Relaxed structures: NbIr

Films of NbIr with (001) faces were cut to different thicknesses. Each has the bulk's composition, and bare surfaces. The in-plane lattice was held at the bulk's, and all atoms relaxed.

NbIr (Pmma), relaxed in PBEsol:
{"group": "Pmma", "cell": {"a": 13.655, "b": 2.84, "c": 4.819}, "sites": [["Ir", "2f", 0.25, 0.5, 0.5326], ["Ir", "4j", 0.0828, 0.5, 0.1723], ["Nb", "2e", 0.25, 0, 0.0399], ["Nb", "4i", 0.0847, 0, 0.6695]]}

The (001) surface of NbIr (Pmma), 4.8 Å film, relaxed in PBEsol:
12
Lattice="13.6551 0 0 0 2.8396 0 0 0 17.4343" pbc="T T F"
Nb 1.138 0 7.422
Nb 5.69 0 7.422
Nb 10.241 0 7.422
Ir 3.414 1.42 7.766
Ir 7.965 1.42 7.766
Ir 12.517 1.42 7.766
Ir 1.138 1.42 9.668
Ir 5.69 1.42 9.668
Ir 10.241 1.42 9.668
Nb 3.414 0 10.012
Nb 7.965 0 10.012
Nb 12.517 0 10.012

The (001) surface of NbIr (Pmma), 4.8 Å film, relaxed in r2SCAN:
12
Lattice="13.734 0 0 0 2.8601 0 0 0 17.4343" pbc="T T F"
Nb 1.144 0 7.419
Nb 5.723 0 7.419
Nb 10.301 0 7.419
Ir 3.434 1.43 7.765
Ir 8.012 1.43 7.765
Ir 12.59 1.43 7.765
Ir 1.144 1.43 9.669
Ir 5.723 1.43 9.669
Ir 10.301 1.43 9.669
Nb 3.434 0 10.015
Nb 8.012 0 10.015
Nb 12.59 0 10.015

The (001) surface of NbIr (Pmma), 9.6 Å film, relaxed in PBEsol:
24
Lattice="13.6551 0 0 0 2.8396 0 0 0 22.2533" pbc="T T F"
Nb 10.241 0 6.773
Ir 7.969 1.42 7.359
Ir 12.514 1.42 7.359
Nb 1.176 0 7.819
Nb 5.652 0 7.819
Ir 3.414 1.42 8.378
Ir 10.241 1.42 9.041
Nb 8.045 0 9.668
Nb 12.437 0 9.668
Ir 1.095 1.42 10.145
Ir 5.732 1.42 10.145
Nb 3.414 0 10.693
Nb 10.241 0 11.56
Ir 7.923 1.42 12.108
Ir 12.56 1.42 12.108
Nb 1.218 0 12.585
Nb 5.61 0 12.585
Ir 3.414 1.42 13.213
Ir 10.241 1.42 13.875
Nb 8.004 0 14.435
Nb 12.479 0 14.435
Ir 1.141 1.42 14.895
Ir 5.686 1.42 14.895
Nb 3.414 0 15.48

The (001) surface of NbIr (Pmma), 9.6 Å film, relaxed in r2SCAN (doubtful):
24
Lattice="13.734 0 0 0 2.8601 0 0 0 22.2533" pbc="T T F"
Nb 1.146 0 7.322
Nb 5.721 0 7.322
Nb 10.301 0 7.318
Ir 3.434 1.43 7.755
Ir 8.011 1.43 7.751
Ir 12.59 1.43 7.751
Ir 1.144 1.43 9.596
Ir 5.723 1.43 9.596
Ir 10.301 1.43 9.593
Nb 3.434 0 10.096
Nb 8.012 0 10.089
Nb 12.589 0 10.089
Nb 1.145 0 12.164
Nb 5.722 0 12.164
Nb 10.301 0 12.157
Ir 3.434 1.43 12.661
Ir 8.011 1.43 12.658
Ir 12.59 1.43 12.658
Ir 1.144 1.43 14.502
Ir 5.723 1.43 14.502
Ir 10.301 1.43 14.498
Nb 3.434 0 14.936
Nb 8.013 0 14.932
Nb 12.588 0 14.932

The (001) surface of NbIr (Pmma), 14.5 Å film, relaxed in PBEsol:
36
Lattice="13.6551 0 0 0 2.8396 0 0 0 27.0722" pbc="T T F"
Nb 10.241 0 6.698
Ir 7.949 1.42 7.295
Ir 12.534 1.42 7.295
Nb 1.199 0 7.872
Nb 5.629 0 7.872
Ir 3.414 1.42 8.486
Ir 10.241 1.42 8.956
Nb 8.014 0 9.586
Nb 12.469 0 9.586
Ir 1.108 1.42 10.213
Ir 5.72 1.42 10.213
Nb 3.414 0 10.828
Nb 10.241 0 11.42
Ir 7.945 1.42 12
Ir 12.538 1.42 12
Nb 1.173 0 12.676
Nb 5.654 0 12.676
Ir 3.414 1.42 13.316
Ir 10.241 1.42 13.756
Nb 8.001 0 14.397
Nb 12.482 0 14.397
Ir 1.117 1.42 15.072
Ir 5.71 1.42 15.072
Nb 3.414 0 15.652
Nb 10.241 0 16.245
Ir 7.935 1.42 16.859
Ir 12.547 1.42 16.859
Nb 1.186 0 17.487
Nb 5.641 0 17.487
Ir 3.414 1.42 18.116
Ir 10.241 1.42 18.586
Nb 8.026 0 19.2
Nb 12.456 0 19.2
Ir 1.121 1.42 19.777
Ir 5.706 1.42 19.777
Nb 3.414 0 20.374

The (001) surface of NbIr (Pmma), 14.5 Å film, relaxed in r2SCAN:
36
Lattice="13.734 0 0 0 2.8601 0 0 0 27.0722" pbc="T T F"
Nb 10.301 0 6.698
Ir 7.983 1.43 7.293
Ir 12.618 1.43 7.293
Nb 1.22 0 7.812
Nb 5.647 0 7.812
Ir 3.434 1.43 8.42
Ir 10.301 1.43 8.96
Nb 8.072 0 9.589
Nb 12.529 0 9.589
Ir 1.11 1.43 10.16
Ir 5.757 1.43 10.16
Nb 3.434 0 10.776
Nb 10.301 0 11.455
Ir 7.99 1.43 12.006
Ir 12.611 1.43 12.006
Nb 1.183 0 12.649
Nb 5.684 0 12.649
Ir 3.434 1.43 13.282
Ir 10.301 1.43 13.791
Nb 8.05 0 14.424
Nb 12.551 0 14.424
Ir 1.123 1.43 15.067
Ir 5.744 1.43 15.067
Nb 3.434 0 15.617
Nb 10.301 0 16.297
Ir 7.977 1.43 16.912
Ir 12.624 1.43 16.912
Nb 1.205 0 17.483
Nb 5.662 0 17.483
Ir 3.434 1.43 18.112
Ir 10.301 1.43 18.652
Nb 8.087 0 19.26
Nb 12.514 0 19.26
Ir 1.116 1.43 19.78
Ir 5.751 1.43 19.78
Nb 3.434 0 20.374
